Relaxed structures: RuNi2Cu2

Films of RuNi2Cu2 with (001) faces were cut to different thicknesses. Each has the bulk's composition, and bare surfaces. Indices refer to the conventional cell of the ordered crystal (C2/m). On the tetragonal axes of the simpler crystal in which Ni and Cu aren't told apart, (001) is of the type {110}. The in-plane lattice was held at the bulk's, and all atoms relaxed.

The (001) surface of RuNi2Cu2 (C2/m), 4.1 Å film, spin-polarized, relaxed in PBEsol (VASP):
5
Lattice="4.3528 -0.0005 0 -1.4446 3.2391 0 0 0 16.2898" pbc="T T F"
Cu 2.537 1.131 6.557
Ni 0.355 0.158 7.439
Ru 1.075 2.421 8.145
Ni 3.239 1.445 8.85
Cu 1.058 0.472 9.733

The (001) surface of RuNi2Cu2 (C2/m), 8.1 Å film, spin-polarized, relaxed in PBEsol (VASP):
10
Lattice="4.3528 -0.0005 0 -1.4446 3.2391 0 0 0 20.3572" pbc="T T F"
Cu 2.63 1.173 6.604
Ni 0.375 0.167 7.483
Ru 1.063 2.416 8.073
Ni 3.256 1.452 8.966
Cu 1.065 0.475 9.823
Cu 1.771 2.731 10.534
Ni -0.419 1.755 11.391
Ru 1.774 0.791 12.284
Ni 2.461 3.039 12.874
Cu 0.207 2.034 13.753

The (001) surface of RuNi2Cu2 (C2/m), 12.2 Å film, spin-polarized, relaxed in PBEsol (VASP):
15
Lattice="4.3528 -0.0005 0 -1.4446 3.2391 0 0 0 24.4245" pbc="T T F"
Cu 2.616 1.167 6.599
Ni 0.364 0.162 7.475
Ru 1.055 2.412 8.065
Ni 3.25 1.45 8.97
Cu 1.061 0.473 9.806
Cu 1.79 2.74 10.547
Ni -0.412 1.758 11.439
Ru 1.761 0.785 12.212
Ni 2.49 3.052 12.985
Cu 0.288 2.07 13.877
Cu 2.462 1.098 14.619
Ni 0.272 0.121 15.454
Ru 1.023 2.398 16.359
Ni 3.159 1.409 16.95
Cu 0.906 0.404 17.825
